Crystal record: B8N7Sb (Fmm2)

This crystal was derived from B8N7P (Fmm2; itself made from BN by substitution) by replacing P by Sb.

The geometry is from rev-vdW-DF2 (VASP, 520 eV cutoff) under symmetry constraints. Single-point runs followed with the hybrid HSE06@PBE (GPAW) and GLLB-SC (GPAW).

Computing times, on virtual CPUs of a shared server
Method | k-points | One run
rev-vdW-DF2 (VASP) | 7×7×7 | not given
GLLB-SC (GPAW) | 7×7×7 | 12 min on 2 CPUs
HSE06@PBE (GPAW) | 4×4×4 | 16 min on 6 CPUs
One run is the wall time to compute the 16-atom cell from scratch, at fixed geometry with those k-points, plus any analysis of its bands, orbitals and charges, which differs between methods.

A machine-learned potential finds that this structure, once disturbed, distorts and gains at least 430 meV per atom. The HSE06@PBE k-mesh misses a band edge, which was reached by a step of 0.34 eV along the rev-vdW-DF2 bands.

The crystal is orthorhombic (Fmm2). Its primitive cell in extended XYZ format, in Å:
16
Lattice="0 6.6713 4.6614 2.6912 0 4.6614 2.6912 6.6713 0" pbc="T T T"
B 1.346 3.336 1.172
B 1.079 6.671 5.668
B 4.037 10.007 5.833
B 4.304 6.671 5.668
B 2.691 10.016 3.499
B 2.691 6.671 3.492
B 2.691 3.326 3.499
B 2.691 6.671 8.461
N 1.346 6.671 4.269
N 2.691 3.314 5.053
N 4.037 6.671 4.269
N 2.691 10.029 5.053
N 2.691 6.671 1.938
N 4.037 10.007 7.386
N 1.346 3.336 2.725
Sb 2.691 6.671 6.599

Property | Method and value
Band gap (eV) | rev-vdW-DF2 gives 0.65, HSE06@PBE gives 1.69, GLLB-SC gives 1.89
Formation energy (eV/atom) | rev-vdW-DF2 gives −0.411
Volume per atom (Å³) | rev-vdW-DF2 gives 10.46

In rev-vdW-DF2 the gap is indirect; the valence edge is mainly B p, N p and Sb p; the conduction edge is mainly B p. In Quantum ESPRESSO, rev-vdW-DF2 gives a band gap of 0.74 eV. The tight-binding model GFN1-xTB disagrees on the band gap, giving 0.12 eV.